Relaxed structures: AuInSn

In AuInSn, every Sn atom was replaced by Pd, Ag or Sb. Each began in the structure of AuInSn, and the atoms and the lattice relaxed within its symmetry.

AuInSn (R-3m), relaxed in r2SCAN:
{"group": "R-3m", "cell": {"a": 4.699, "c": 22.978}, "sites": [["Au", "6c", 0, 0, 0.2498], ["In", "6c", 0, 0, 0.1263], ["Sn", "6c", 0, 0, 0.3767]]}

AuInSn (R-3m), relaxed in HSE06:
{"group": "R-3m", "cell": {"a": 4.7, "c": 23.007}, "sites": [["Au", "6c", 0, 0, 0.2499], ["In", "6c", 0, 0, 0.1264], ["Sn", "6c", 0, 0, 0.3764]]}

AuInPd (R-3m), unstable to distortion according to a learned potential, relaxed in r2SCAN:
{"group": "R-3m", "cell": {"a": 4.456, "c": 20.049}, "sites": [["Au", "6c", 0, 0, 0.2112], ["In", "6c", 0, 0, 0.0735], ["Pd", "6c", 0, 0, 0.3596]]}

AuInPd (R-3m), unstable to distortion according to a learned potential, relaxed in HSE06:
{"group": "R-3m", "cell": {"a": 4.458, "c": 20.134}, "sites": [["Au", "6c", 0, 0, 0.2104], ["In", "6c", 0, 0, 0.0729], ["Pd", "6c", 0, 0, 0.3598]]}

AuInAg (R-3m), unstable to distortion according to a learned potential, relaxed in r2SCAN:
{"group": "R-3m", "cell": {"a": 4.715, "c": 20.675}, "sites": [["Ag", "6c", 0, 0, 0.3786], ["Au", "6c", 0, 0, 0.2448], ["In", "6c", 0, 0, 0.1088]]}

AuInAg (R-3m), unstable to distortion according to a learned potential, relaxed in HSE06:
{"group": "R-3m", "cell": {"a": 4.737, "c": 20.708}, "sites": [["Ag", "6c", 0, 0, 0.3789], ["Au", "6c", 0, 0, 0.2438], ["In", "6c", 0, 0, 0.1067]]}

AuInSb (R-3m), relaxed in HSE06:
{"group": "R-3m", "cell": {"a": 4.805, "c": 22.499}, "sites": [["Au", "6c", 0, 0, 0.2491], ["In", "6c", 0, 0, 0.1247], ["Sb", "6c", 0, 0, 0.3792]]}
